Relaxed structures: Al3InP4

One point defect at a time was put into Al3InP4: In-on-Al antisite; P interstitial; Li interstitial. The perfect cell has 32 atoms. Its lattice was held, and the atoms relaxed.

A neutral In-on-Al antisite in Al3InP4 (P-43m), 32-atom cell, relaxed in PBEsol (VASP):
{"group": "I-42m", "cell": {"a": 11.134, "c": 11.134}, "sites": [["Al", "2a", 0, 0, 0], ["Al", "4c", 0, 0.5, 0], ["Al", "16j", 0.0002, 0.252, 0.2478], ["In", "2b", 0, 0, 0.5], ["In", "8i", 0.2479, 0.2479, 0.0003], ["P", "8i", 0.1186, 0.1186, 0.8691], ["P", "8i", 0.1268, 0.1268, 0.3623], ["P", "16j", 0.1184, 0.3799, 0.6294]]}

A neutral P interstitial in Al3InP4 (P-43m), 32-atom cell, spin-polarized, relaxed in PBEsol (VASP):
33
Lattice="5.5668 5.5668 -5.5668 -5.5668 5.5668 5.5668 5.5668 -5.5668 5.5668" pbc="T T T"
P 6.928 4.2 -4.151
Al 5.491 2.912 -2.769
Al 2.819 5.601 -2.77
P 4.014 4.124 -1.398
P 1.527 6.979 -1.387
P 6.857 1.709 -1.291
Al 2.765 2.611 -0.05
In 0.123 5.589 0.149
In 5.416 5.498 0.151
P 4.129 1.36 1.438
P 9.634 1.46 1.417
P 7.111 -1.39 1.45
P 1.382 3.777 1.458
P -1.417 7.027 1.5
P 6.964 4.124 1.553
P 3.31 4.471 2.256
Al 2.835 6.636 2.732
Al 5.649 -2.594 2.843
Al 2.763 -0.006 2.804
Al 5.617 2.611 2.802
Al -0.081 2.622 2.885
P -1.45 4.177 4.023
P 4.151 -1.367 4.206
P 1.371 1.316 4.196
P 4.108 3.777 4.185
In 5.418 5.589 5.444
Al -2.843 2.972 5.484
In 0.024 5.495 5.543
Al 2.769 -2.655 5.643
Al 2.682 2.622 5.648
P -1.237 1.944 6.803
Al 2.77 0.034 8.314
P 1.387 1.412 9.607

A neutral Li interstitial in Al3InP4 (P-43m), 32-atom cell, relaxed in PBEsol (VASP):
{"group": "I-42m", "cell": {"a": 11.134, "c": 11.134}, "sites": [["Al", "8f", 0, 0.2504, 0], ["Al", "8g", 0, 0.2553, 0.5], ["Al", "8i", 0.2494, 0.2494, 0.7488], ["In", "4d", 0, 0.5, 0.25], ["In", "4e", 0, 0, 0.2422], ["Li", "2b", 0, 0, 0.5], ["P", "8i", 0.1305, 0.1305, 0.3806], ["P", "8i", 0.1321, 0.1321, 0.8822], ["P", "16j", 0.1295, 0.3688, 0.1202]]}
